Relaxed structures: NiGe

The outermost plane of Ge on both faces of a (100) film of NiGe was replaced by Al or Si. The film has 12 atoms in its cell. They relaxed, at the in-plane lattice that an earlier step gave it.

A (100) film of NiGe, about 8 Å thick, relaxed in PBE (Quantum ESPRESSO):
12
Lattice="3.4775 0 0 0 5.8434 0 0 0 20.4506" pbc="T T F"
Ge 2.608 3.511 6.562
Ni 2.608 1.149 7.527
Ni 0.869 4.837 7.602
Ge 0.869 2.414 8.443
Ge 2.608 5.34 9.216
Ni 2.608 1.866 10.197
Ni 0.869 3.977 10.254
Ge 0.869 0.504 11.234
Ge 2.608 3.429 12.007
Ni 2.608 1.007 12.849
Ni 0.869 4.694 12.923
Ge 0.869 2.333 13.888

A (100) film of NiGe, about 8 Å thick, relaxed in LDA (SIESTA):
12
Lattice="3.4775 0 0 0 5.8434 0 0 0 20.4506" pbc="T T F"
Ge 2.608 3.535 6.778
Ni 2.608 1.15 7.646
Ni 0.869 4.837 7.735
Ge 0.869 2.36 8.527
Ge 2.608 5.342 9.268
Ni 2.608 1.852 10.218
Ni 0.869 3.991 10.232
Ge 0.869 0.502 11.183
Ge 2.608 3.483 11.924
Ni 2.608 1.007 12.716
Ni 0.869 4.693 12.805
Ge 0.869 2.308 13.672

A (100) film of NiGe, about 8 Å thick, with Al for the outermost Ge, relaxed in PBE (Quantum ESPRESSO):
12
Lattice="3.4775 0 0 0 5.8434 0 0 0 20.3235" pbc="T T F"
Al 2.608 3.632 6.665
Ni 2.608 1.137 7.458
Ni 0.869 4.965 7.59
Ge 0.869 2.388 8.363
Ge 2.608 5.35 9.184
Ni 2.608 1.868 10.161
Ni 0.869 3.975 10.162
Ge 0.869 0.494 11.14
Ge 2.608 3.456 11.96
Ni 2.608 0.878 12.733
Ni 0.869 4.706 12.865
Al 0.869 2.211 13.659

A (100) film of NiGe, about 8 Å thick, with Al for the outermost Ge, relaxed in LDA (SIESTA):
12
Lattice="3.4775 0 0 0 5.8434 0 0 0 20.3235" pbc="T T F"
Al 2.608 3.648 6.842
Ni 2.608 1.118 7.606
Ni 0.869 4.94 7.726
Ge 0.869 2.362 8.434
Ge 2.608 5.328 9.25
Ni 2.608 1.862 10.147
Ni 0.869 3.981 10.176
Ge 0.869 0.515 11.073
Ge 2.608 3.481 11.89
Ni 2.608 0.903 12.598
Ni 0.869 4.725 12.718
Al 0.869 2.195 13.481

A (100) film of NiGe, about 8 Å thick, with Si for the outermost Ge, relaxed in PBE (Quantum ESPRESSO):
12
Lattice="3.4775 0 0 0 5.8434 0 0 0 20.3235" pbc="T T F"
Si 2.608 3.45 6.704
Ni 2.608 1.185 7.428
Ni 0.869 4.737 7.493
Ge 0.869 2.356 8.414
Ge 2.608 5.376 9.127
Ni 0.869 3.995 10.142
Ni 2.608 1.849 10.182
Ge 0.869 0.467 11.197
Ge 2.608 3.487 11.91
Ni 2.608 1.107 12.831
Ni 0.869 4.658 12.896
Si 0.869 2.393 13.619

A (100) film of NiGe, about 8 Å thick, with Si for the outermost Ge, relaxed in LDA (SIESTA):
12
Lattice="3.4775 0 0 0 5.8434 0 0 0 20.3235" pbc="T T F"
Si 2.608 3.469 6.877
Ni 2.608 1.198 7.56
Ni 0.869 4.726 7.637
Ge 0.869 2.323 8.499
Ge 2.608 5.371 9.175
Ni 0.869 4.012 10.139
Ni 2.608 1.832 10.185
Ge 0.869 0.473 11.149
Ge 2.608 3.52 11.825
Ni 2.608 1.118 12.686
Ni 0.869 4.645 12.764
Si 0.869 2.375 13.446
